Relaxed structures: HfNiSi4

Hydrostatic pressure was applied to HfNiSi4. The atoms and the lattice relaxed at each pressure.

HfNiSi4 (P2/c), at 3 GPa, relaxed in PBEsol (VASP):
{"group": "P2/c", "cell": {"a": 5.693, "b": 4.815, "c": 6.228, "beta": 93.36}, "sites": [["Hf", "2e", 0, 0.1249, 0.75], ["Ni", "2f", 0.5, 0.4434, 0.75], ["Si", "4g", 0.152, 0.3705, 0.116], ["Si", "4g", 0.3561, 0.1711, 0.455]]}

HfNiSi4 (P2/c), at 6 GPa, relaxed in PBEsol (VASP):
{"group": "P2/c", "cell": {"a": 5.644, "b": 4.738, "c": 6.168, "beta": 90.52}, "sites": [["Hf", "2e", 0, 0.1229, 0.75], ["Ni", "2f", 0.5, 0.4253, 0.75], ["Si", "4g", 0.1577, 0.3741, 0.1081], ["Si", "4g", 0.354, 0.1661, 0.4449]]}

HfNiSi4 (P2/c), at 9 GPa, relaxed in PBEsol (VASP):
{"group": "P2/c", "cell": {"a": 5.568, "b": 4.709, "c": 6.057, "beta": 95.65}, "sites": [["Hf", "2e", 0, 0.1155, 0.75], ["Ni", "2f", 0.5, 0.3073, 0.75], ["Si", "4g", 0.177, 0.3804, 0.4126], ["Si", "4g", 0.3557, 0.168, 0.086]]}

HfNiSi4 (P2/c), at 12 GPa, relaxed in PBEsol (VASP):
{"group": "P2/c", "cell": {"a": 5.531, "b": 4.681, "c": 6.038, "beta": 95.76}, "sites": [["Hf", "2e", 0, 0.1156, 0.75], ["Ni", "2f", 0.5, 0.31, 0.75], ["Si", "4g", 0.1771, 0.3799, 0.4128], ["Si", "4g", 0.3558, 0.1685, 0.0859]]}

HfNiSi4 (P2/c), at 12 GPa, relaxed in r2SCAN (VASP):
{"group": "P2/c", "cell": {"a": 5.543, "b": 4.692, "c": 6.039, "beta": 95.6}, "sites": [["Hf", "2e", 0, 0.1149, 0.75], ["Ni", "2f", 0.5, 0.3084, 0.75], ["Si", "4g", 0.1769, 0.3809, 0.4123], ["Si", "4g", 0.3572, 0.1705, 0.0867]]}
